Relaxed structures: Hf2Zr3N4

Films of Hf2Zr3N4 with (10-11) faces were cut to different thicknesses. Each has the bulk's composition, and bare surfaces. Indices refer to the conventional cell of the ordered crystal (P-3m1). The in-plane lattice was held at the bulk's, and all atoms relaxed.

The (10-11) surface of Hf2Zr3N4 (P-3m1), 5.4 Å film, relaxed in r2SCAN:
18
Lattice="3.2293 0 0 -1.6147 13.4833 0 0 0 18.2477" pbc="T T F"
N 1.615 4.636 6.815
Hf 0 10.956 6.992
Zr 0 5.801 7.208
N 1.615 12.4 7.355
Zr 1.615 0.407 7.869
N 0 1.969 8.288
Zr 1.615 8.752 8.289
Hf 1.615 3.508 8.577
N 0 10.283 8.996
N 0 4.948 9.252
Hf 1.615 11.724 9.671
Zr 1.615 6.48 9.959
N 0 13.263 9.96
Zr 0 1.341 10.378
N 1.615 2.831 10.893
Zr 0 9.431 11.04
Hf 0 4.276 11.256
N 1.615 10.596 11.433

The (10-11) surface of Hf2Zr3N4 (P-3m1), 5.4 Å film, relaxed in PBEsol:
18
Lattice="3.2084 0 0 -1.6042 13.3654 0 0 0 18.2477" pbc="T T F"
N 1.604 4.597 6.814
Hf 0 10.861 7.003
Zr 0 5.749 7.222
N 1.604 12.281 7.36
Zr 1.604 0.407 7.888
N 0 1.952 8.267
Zr 1.604 8.678 8.312
Hf 1.604 3.472 8.596
N 0 10.17 8.998
N 0 4.929 9.25
Hf 1.604 11.627 9.651
Zr 1.604 6.421 9.936
N 0 13.146 9.981
Zr 0 1.326 10.36
N 1.604 2.818 10.888
Zr 0 9.35 11.026
Hf 0 4.238 11.245
N 1.604 10.502 11.434

The (10-11) surface of Hf2Zr3N4 (P-3m1), 8.2 Å film, relaxed in r2SCAN:
27
Lattice="3.2293 0 0 -1.6147 13.4833 0 0 0 20.9656" pbc="T T F"
Hf 0 11.043 6.81
N 1.615 4.597 6.991
Zr 0 5.772 7.325
N 1.615 12.434 7.271
Zr 1.615 0.433 7.957
Zr 1.615 8.779 8.13
N 0 1.984 8.292
Hf 1.615 3.446 8.717
N 0 10.242 8.785
N 0 4.947 9.404
Hf 1.615 11.61 9.465
N 0 13.095 10.004
Zr 1.615 6.536 10.091
Zr 0 1.165 10.483
Zr 0 9.278 10.874
N 1.615 2.719 10.962
Hf 0 4.205 11.501
N 1.615 10.867 11.562
N 1.615 5.572 12.181
Hf 0 12.368 12.249
N 0 0.346 12.674
Zr 0 7.035 12.836
Zr 1.615 1.898 13.009
Zr 1.615 10.042 13.64
N 0 3.38 13.694
N 0 11.217 13.975
Hf 1.615 4.772 14.156

The (10-11) surface of Hf2Zr3N4 (P-3m1), 8.2 Å film, relaxed in PBEsol:
27
Lattice="3.2084 0 0 -1.6042 13.3654 0 0 0 20.9656" pbc="T T F"
Hf 0 10.936 6.836
N 1.604 4.55 6.995
Zr 0 5.715 7.344
N 1.604 12.314 7.273
Zr 1.604 0.421 7.969
Zr 1.604 8.699 8.156
N 0 1.951 8.3
Hf 1.604 3.411 8.743
N 0 10.114 8.805
N 0 4.922 9.401
Hf 1.604 11.505 9.466
N 0 12.987 10.009
Zr 1.604 6.46 10.084
Zr 0 1.155 10.483
Zr 0 9.216 10.881
N 1.604 2.688 10.957
Hf 0 4.171 11.5
N 1.604 10.754 11.565
N 1.604 5.562 12.161
Hf 0 12.264 12.222
N 0 0.36 12.665
Zr 0 6.977 12.809
Zr 1.604 1.889 12.997
Zr 1.604 9.961 13.621
N 0 3.362 13.692
N 0 11.126 13.97
Hf 1.604 4.74 14.129

The (10-11) surface of Hf2Zr3N4 (P-3m1), 10.9 Å film, relaxed in r2SCAN:
36
Lattice="3.2293 0 0 -1.6147 13.4833 0 0 0 23.6834" pbc="T T F"
Hf 0 11.073 6.721
N 1.615 4.563 7.051
N 1.615 12.477 7.243
Zr 0 5.747 7.361
Zr 1.615 0.442 7.958
Zr 1.615 8.758 8.039
N 0 1.959 8.387
N 0 10.237 8.68
Hf 1.615 3.445 8.793
Hf 1.615 11.587 9.364
N 0 4.935 9.492
N 0 13.09 9.937
Zr 1.615 6.558 10.112
Zr 0 1.154 10.594
Zr 0 9.312 10.778
N 1.615 2.74 10.972
N 1.615 10.824 11.471
Hf 0 4.152 11.58
Hf 0 12.245 12.103
N 1.615 5.573 12.213
N 0 0.174 12.712
Zr 0 7.085 12.905
Zr 1.615 1.759 13.089
Zr 1.615 9.839 13.571
N 0 3.307 13.746
N 0 11.462 14.191
Hf 1.615 4.81 14.319
Hf 1.615 12.952 14.89
N 0 6.16 15.004
N 1.615 0.955 15.296
Zr 1.615 7.639 15.645
Zr 0 2.472 15.726
Zr 0 10.65 16.322
N 1.615 3.92 16.44
N 1.615 11.834 16.633
Hf 0 5.324 16.963

The (10-11) surface of Hf2Zr3N4 (P-3m1), 10.9 Å film, relaxed in PBEsol:
36
Lattice="3.2084 0 0 -1.6042 13.3654 0 0 0 23.6834" pbc="T T F"
Hf 0 10.962 6.76
N 1.604 4.508 7.061
N 1.604 12.348 7.249
Zr 0 5.681 7.39
Zr 1.604 0.424 7.98
Zr 1.604 8.676 8.075
N 0 1.928 8.396
N 0 10.107 8.713
Hf 1.604 3.403 8.825
Hf 1.604 11.483 9.381
N 0 4.904 9.493
N 0 12.97 9.963
Zr 1.604 6.473 10.113
Zr 0 1.136 10.584
Zr 0 9.239 10.797
N 1.604 2.689 10.988
N 1.604 10.699 11.481
Hf 0 4.117 11.584
Hf 0 12.136 12.1
N 1.604 5.555 12.203
N 0 0.199 12.695
Zr 0 7.015 12.886
Zr 1.604 1.752 13.099
Zr 1.604 9.78 13.57
N 0 3.283 13.72
N 0 11.35 14.191
Hf 1.604 4.771 14.302
Hf 1.604 12.85 14.859
N 0 6.146 14.971
N 1.604 0.96 15.287
Zr 1.604 7.578 15.608
Zr 0 2.464 15.703
Zr 0 10.573 16.293
N 1.604 3.906 16.435
N 1.604 11.746 16.622
Hf 0 5.291 16.923
